Relaxed structures: Hf2SSe2Te

Sheets with different numbers of (100) layers were taken from layered Hf2SSe2Te, stacked as in the bulk. Indices refer to the conventional cell of the ordered crystal (Cm). Each sheet stands free in vacuum, and its atoms and in-plane lattice relaxed.

Hf2SSe2Te (Cm), relaxed in PBE+D3(BJ) (GPAW):
{"group": "Cm", "cell": {"a": 14.089, "b": 3.719, "c": 6.451, "beta": 117.12}, "sites": [["Hf", "2a", 0.498, 0, 0.4913], ["Hf", "2a", 0.4992, 0.5, 0.0056], ["S", "2a", 0.1104, 0.5, 0.2753], ["Se", "2a", 0.371, 0.5, 0.2087], ["Se", "2a", 0.3736, 0, 0.7041], ["Te", "2a", 0.1478, 0, 0.8151]]}

A sheet of Hf2SSe2Te (Cm), 1 layer, relaxed in PBE+D3(BJ) (GPAW):
6
Lattice="6.473 0 0 0 3.7373 0 0 0 16.4713" pbc="T T F"
Se 2.177 0 6.5
Se 5.376 1.869 6.536
Hf 0.039 0 8.106
Hf 3.197 1.869 8.08
S 1.071 1.869 9.482
Te 4.322 0 9.986

A sheet of Hf2SSe2Te (Cm), 2 layers, relaxed in PBE+D3(BJ) (GPAW):
12
Lattice="6.4606 0 0 0 3.73 0 0 0 22.756" pbc="T T F"
Se 2.17 0 6.483
Se 5.376 1.865 6.531
Hf 0.048 0 8.106
Hf 3.192 1.865 8.068
S 1.077 1.865 9.495
Te 4.312 0 9.955
Se 2.136 0 12.819
Se 5.425 1.865 12.798
Hf 6.432 0 14.387
Hf 3.276 1.865 14.389
S 4.303 0 15.771
Te 1.101 1.865 16.287
